Relaxed structures: NbW3S2Se6

Biaxial strain was applied to NbW3S2Se6 in the (0001) plane. Positive strain is tensile. The atoms and the rest of the lattice relaxed, so that the only stress is the imposed one.

NbW3S2Se6 (P3m1), +1.2% biaxial strain in the (0001) plane, relaxed in r2SCAN+D3(BJ) (VASP):
{"group": "P3m1", "cell": {"a": 3.343, "c": 25.488}, "sites": [["Nb", "1a", 0, 0, 0.8757], ["S", "1a", 0, 0, 0.1893], ["S", "1c", "2/3", "1/3", 0.435], ["Se", "1a", 0, 0, 0.0656], ["Se", "1a", 0, 0, 0.5567], ["Se", "1a", 0, 0, 0.686], ["Se", "1c", "2/3", "1/3", 0.3114], ["Se", "1c", "2/3", "1/3", 0.8091], ["Se", "1c", "2/3", "1/3", 0.9425], ["W", "1a", 0, 0, 0.3766], ["W", "1c", "2/3", "1/3", 0.1309], ["W", "1c", "2/3", "1/3", 0.6213]]}

NbW3S2Se6 (P3m1), +1.2% biaxial strain in the (0001) plane, relaxed in rev-vdW-DF2 (VASP):
{"group": "P3m1", "cell": {"a": 3.341, "c": 25.507}, "sites": [["Nb", "1a", 0, 0, 0.8757], ["S", "1a", 0, 0, 0.19], ["S", "1c", "2/3", "1/3", 0.4356], ["Se", "1a", 0, 0, 0.0649], ["Se", "1a", 0, 0, 0.5558], ["Se", "1a", 0, 0, 0.6869], ["Se", "1c", "2/3", "1/3", 0.3105], ["Se", "1c", "2/3", "1/3", 0.8083], ["Se", "1c", "2/3", "1/3", 0.9433], ["W", "1a", 0, 0, 0.3766], ["W", "1c", "2/3", "1/3", 0.131], ["W", "1c", "2/3", "1/3", 0.6213]]}

NbW3S2Se6 (P3m1), +2.4% biaxial strain in the (0001) plane, relaxed in r2SCAN+D3(BJ) (VASP):
{"group": "P3m1", "cell": {"a": 3.383, "c": 25.387}, "sites": [["Nb", "1a", 0, 0, 0.8757], ["S", "1a", 0, 0, 0.1891], ["S", "1c", "2/3", "1/3", 0.4347], ["Se", "1a", 0, 0, 0.0659], ["Se", "1a", 0, 0, 0.5569], ["Se", "1a", 0, 0, 0.6857], ["Se", "1c", "2/3", "1/3", 0.3116], ["Se", "1c", "2/3", "1/3", 0.8094], ["Se", "1c", "2/3", "1/3", 0.9422], ["W", "1a", 0, 0, 0.3766], ["W", "1c", "2/3", "1/3", 0.1309], ["W", "1c", "2/3", "1/3", 0.6213]]}

NbW3S2Se6 (P3m1), +2.4% biaxial strain in the (0001) plane, relaxed in rev-vdW-DF2 (VASP):
{"group": "P3m1", "cell": {"a": 3.38, "c": 25.39}, "sites": [["Nb", "1a", 0, 0, 0.8758], ["S", "1a", 0, 0, 0.1898], ["S", "1c", "2/3", "1/3", 0.4353], ["Se", "1a", 0, 0, 0.0651], ["Se", "1a", 0, 0, 0.556], ["Se", "1a", 0, 0, 0.6866], ["Se", "1c", "2/3", "1/3", 0.3107], ["Se", "1c", "2/3", "1/3", 0.8086], ["Se", "1c", "2/3", "1/3", 0.9432], ["W", "1a", 0, 0, 0.3766], ["W", "1c", "2/3", "1/3", 0.131], ["W", "1c", "2/3", "1/3", 0.6213]]}

NbW3S2Se6 (P3m1), +3.6% biaxial strain in the (0001) plane, relaxed in r2SCAN+D3(BJ) (VASP):
{"group": "P3m1", "cell": {"a": 3.423, "c": 25.286}, "sites": [["Nb", "1a", 0, 0, 0.8758], ["S", "1a", 0, 0, 0.1889], ["S", "1c", "2/3", "1/3", 0.4345], ["Se", "1a", 0, 0, 0.0661], ["Se", "1a", 0, 0, 0.5571], ["Se", "1a", 0, 0, 0.6854], ["Se", "1c", "2/3", "1/3", 0.3118], ["Se", "1c", "2/3", "1/3", 0.8097], ["Se", "1c", "2/3", "1/3", 0.942], ["W", "1a", 0, 0, 0.3766], ["W", "1c", "2/3", "1/3", 0.131], ["W", "1c", "2/3", "1/3", 0.6212]]}

NbW3S2Se6 (P3m1), +3.6% biaxial strain in the (0001) plane, relaxed in rev-vdW-DF2 (VASP):
{"group": "P3m1", "cell": {"a": 3.42, "c": 25.277}, "sites": [["Nb", "1a", 0, 0, 0.8759], ["S", "1a", 0, 0, 0.1895], ["S", "1c", "2/3", "1/3", 0.435], ["Se", "1a", 0, 0, 0.0653], ["Se", "1a", 0, 0, 0.5563], ["Se", "1a", 0, 0, 0.6863], ["Se", "1c", "2/3", "1/3", 0.3109], ["Se", "1c", "2/3", "1/3", 0.809], ["Se", "1c", "2/3", "1/3", 0.943], ["W", "1a", 0, 0, 0.3766], ["W", "1c", "2/3", "1/3", 0.131], ["W", "1c", "2/3", "1/3", 0.6212]]}

NbW3S2Se6 (P3m1), +3.6% biaxial strain in the (0001) plane, other dimensions held, relaxed in r2SCAN+D3(BJ) (VASP):
{"group": "P3m1", "cell": {"a": 3.423, "c": 25.616}, "sites": [["Nb", "1a", 0, 0, 0.8758], ["S", "1a", 0, 0, 0.188], ["S", "1c", "2/3", "1/3", 0.4338], ["Se", "1a", 0, 0, 0.0667], ["Se", "1a", 0, 0, 0.558], ["Se", "1a", 0, 0, 0.6848], ["Se", "1c", "2/3", "1/3", 0.3125], ["Se", "1c", "2/3", "1/3", 0.8105], ["Se", "1c", "2/3", "1/3", 0.9412], ["W", "1a", 0, 0, 0.3765], ["W", "1c", "2/3", "1/3", 0.1307], ["W", "1c", "2/3", "1/3", 0.6214]]}

NbW3S2Se6 (P3m1), +3.6% biaxial strain in the (0001) plane, other dimensions held, relaxed in rev-vdW-DF2 (VASP):
{"group": "P3m1", "cell": {"a": 3.42, "c": 25.63}, "sites": [["Nb", "1a", 0, 0, 0.8759], ["S", "1a", 0, 0, 0.1886], ["S", "1c", "2/3", "1/3", 0.4343], ["Se", "1a", 0, 0, 0.0659], ["Se", "1a", 0, 0, 0.5573], ["Se", "1a", 0, 0, 0.6857], ["Se", "1c", "2/3", "1/3", 0.3117], ["Se", "1c", "2/3", "1/3", 0.8098], ["Se", "1c", "2/3", "1/3", 0.9421], ["W", "1a", 0, 0, 0.3765], ["W", "1c", "2/3", "1/3", 0.1308], ["W", "1c", "2/3", "1/3", 0.6214]]}
